Relaxed structures: ZrTa4C5

The amount of W in ZrTa4C5 was varied, by putting it in place of one Ta atom (site 2 of 2) in cells of 30 and 10 atoms. In each cell the atoms and the lattice relaxed.

W substituting for Ta (site 2 of 2) in ZrTa4C5 (R-3m), 8.33% W, relaxed in PBE (VASP):
30
Lattice="4.7864 -2.7634 -0.0064 4.7871 2.7647 -0.0032 -1.6085 0.9287 13.0377" pbc="T T T"
Zr 3.192 0.001 0
Zr 6.382 0 -0.003
C 3.189 -1.841 1.405
C 1.594 0.922 1.407
C 4.785 0.923 1.404
Ta 1.583 -0.914 2.67
Ta 4.785 -0.929 2.669
Ta 3.198 1.849 2.672
C -0.001 0.001 3.967
C 3.187 0.002 3.961
C 6.379 0.003 3.958
Ta 3.206 -1.851 5.227
Ta 1.572 0.914 5.236
Ta 4.782 0.946 5.233
C 1.585 -0.915 6.527
C 4.78 -0.92 6.525
C 3.188 1.848 6.528
Ta 3.184 0.001 7.789
Ta 6.379 0.007 7.786
W -0.013 0.008 7.864
C 3.176 -1.833 9.063
C 1.59 0.929 9.064
C 4.778 0.923 9.061
Ta 1.587 -0.916 10.348
Ta 4.776 -0.911 10.343
Ta 3.178 1.848 10.346
C -0.011 0.006 11.607
C 3.18 0.007 11.618
C 6.371 0.007 11.615
Zr -1.608 0.928 13.031

W substituting for Ta (site 2 of 2) in ZrTa4C5 (R-3m), 25% W, relaxed in PBE (VASP):
10
Lattice="-3.1821 0 0 1.5911 -2.7558 0 1.5911 0.9186 12.9916" pbc="T T T"
C 0 -1.837 1.409
Ta -1.591 -0.919 2.665
C 0 0 3.974
Ta 0 -1.837 5.242
C 1.591 -0.919 6.539
W 0 0 7.783
C 0 -1.837 8.998
Ta 1.591 -0.919 10.302
C 0 0 11.554
Zr 0 -1.837 12.987
